Relaxed structures: CsBr

In CsBr, a fraction x of the Br atoms was replaced by Cl. Every composition used one cell of 4 atoms with 2 of these sites, and the atoms and the lattice relaxed.

CsBr (Pm-3m), relaxed in PBE+D3(BJ) (ABINIT):
{"group": "Pm-3m", "cell": {"a": 4.31}, "sites": [["Br", "1b", 0.5, 0.5, 0.5], ["Cs", "1a", 0, 0, 0]]}

CsBr (Pm-3m), relaxed in PBE (CP2K):
{"group": "Pm-3m", "cell": {"a": 4.414}, "sites": [["Br", "1b", 0.5, 0.5, 0.5], ["Cs", "1a", 0, 0, 0]]}

Cs2BrCl (Fm-3m), relaxed in PBEsol (Quantum ESPRESSO):
{"group": "Fm-3m", "cell": {"a": 8.311}, "sites": [["Br", "4b", 0, 0, 0.5], ["Cl", "4a", 0, 0, 0], ["Cs", "8c", 0.25, 0.25, 0.25]]}

Cs2BrCl (Fm-3m), relaxed in PBE+D3(BJ) (ABINIT):
{"group": "Fm-3m", "cell": {"a": 8.467}, "sites": [["Br", "4b", 0, 0, 0.5], ["Cl", "4a", 0, 0, 0], ["Cs", "8c", 0.25, 0.25, 0.25]]}

Cs2BrCl (Fm-3m), relaxed in r2SCAN (VASP):
{"group": "Fm-3m", "cell": {"a": 8.476}, "sites": [["Br", "4b", 0, 0, 0.5], ["Cl", "4a", 0, 0, 0], ["Cs", "8c", 0.25, 0.25, 0.25]]}

Cs2BrCl (Fm-3m), relaxed in PBE (CP2K):
{"group": "Fm-3m", "cell": {"a": 8.657}, "sites": [["Br", "4b", 0, 0, 0.5], ["Cl", "4a", 0, 0, 0], ["Cs", "8c", 0.25, 0.25, 0.25]]}

CsCl (Pm-3m), relaxed in PBE+D3(BJ) (ABINIT):
{"group": "Pm-3m", "cell": {"a": 4.144}, "sites": [["Cl", "1b", 0.5, 0.5, 0.5], ["Cs", "1a", 0, 0, 0]]}

CsCl (Pm-3m), relaxed in PBE (CP2K):
{"group": "Pm-3m", "cell": {"a": 4.229}, "sites": [["Cl", "1b", 0.5, 0.5, 0.5], ["Cs", "1a", 0, 0, 0]]}
